Relaxed structures: SrH2

Films of SrH2 with (110) faces were cut to different thicknesses. Each has the bulk's composition, and bare surfaces. The in-plane lattice was held at the bulk's, and all atoms relaxed.

SrH2 (Fm-3m), relaxed in r2SCAN (GPAW):
{"group": "Fm-3m", "cell": {"a": 5.846}, "sites": [["H", "8c", 0.25, 0.25, 0.25], ["Sr", "4a", 0, 0, 0]]}

The (110) surface of SrH2 (Fm-3m), 8.3 Å film, relaxed in r2SCAN (GPAW):
12
Lattice="4.1334 0 0 0 5.8455 0 0 0 19.2155" pbc="T T F"
H 0 1.55 6.516
H 0 4.295 6.516
Sr 2.067 2.923 6.669
Sr 0 0 8.48
H 2.067 1.464 8.606
H 2.067 4.381 8.606
H 0 1.458 10.609
H 0 4.387 10.609
Sr 2.067 2.923 10.735
Sr 0 0 12.547
H 2.067 1.372 12.699
H 2.067 4.473 12.699
